Trigonal Y2Cu3Zn from first principles

Y2Cu3Zn was built from Y2Ir3Zn (R-3m) by replacing Ir by Cu.

r2SCAN: meta-GGA DFT, gave the structure
HSE06: hybrid DFT, relaxed for itself

Computing times, on virtual CPUs of a shared Intel Xeon server
Method | k-points | One run
r2SCAN | 9×9×9 | 3 min on 1 CPU
r2SCAN+SOC | 9×9×9 | 2.9 min on 2 CPUs
HSE06 | 7×7×7 | 2.3 min on 6 CPUs
One run is the wall time to compute the 6-atom cell from scratch, at fixed geometry with those k-points, plus any analysis of its bands, orbitals and charges, which differs between methods.

The plasma energy is the unscreened one, from the bands' slopes on the Fermi surface, which was sampled on a fine grid of its own, and not on the k-mesh. It is not the plasmon's energy, which is shifted by transitions between bands. Among metals that have been measured, Drude fits to optical data mostly come within 10% of such values for simple and noble metals. They are up to about 40% lower for transition metals and their compounds, and lower still for strongly correlated ones. The mean over directions is a root mean square. The product ρλ of resistivity and mean free path follows from the Fermi surface alone, which was sampled on a fine grid of its own, and not on the k-mesh. It assumes one mean free path λ for all electrons, and gives neither ρ nor λ by itself. The smaller it is, the less resistivity a thin film's or wire's surfaces add. As a guide to real films it is rough: among metals that have been measured, fits to resistivity against thickness match it for some, and are larger for most, at times tenfold. The mean over directions is a harmonic one. HSE06 tends to make a metal's bands too wide and its moments too large, so a GGA is often nearer to measurement.

Property | Method and value
Formation energy (eV/atom) | r2SCAN gives −0.215, HSE06 gives −0.195
Volume per atom (Å³) | r2SCAN gives 17.33, HSE06 gives 18.04
Drude plasma energy (mean over directions), in eV | r2SCAN gives 4.59
Resistivity times mean free path, ρλ (mean over directions), in 10⁻¹⁶ Ω m² | r2SCAN gives 11.4

It has no band gap in r2SCAN. It has none in HSE06 either.

At 0 K, PBEsol in a DFT program finds an imaginary vibration in a supercell of 48 atoms, which may only come from too few k-points.

The crystal is trigonal (R-3m). Its primitive cell in POSCAR format:
Y2Cu3Zn
1.0
2.6564 1.5337 4.2529
-2.6564 1.5337 4.2529
0 -3.0674 4.2529
Zn Y Cu
1 2 3
Direct
0 0 0
0.3749 0.3749 0.3749
0.6251 0.6251 0.6251
0 0 0.5
0.5 0 0
0 0.5 0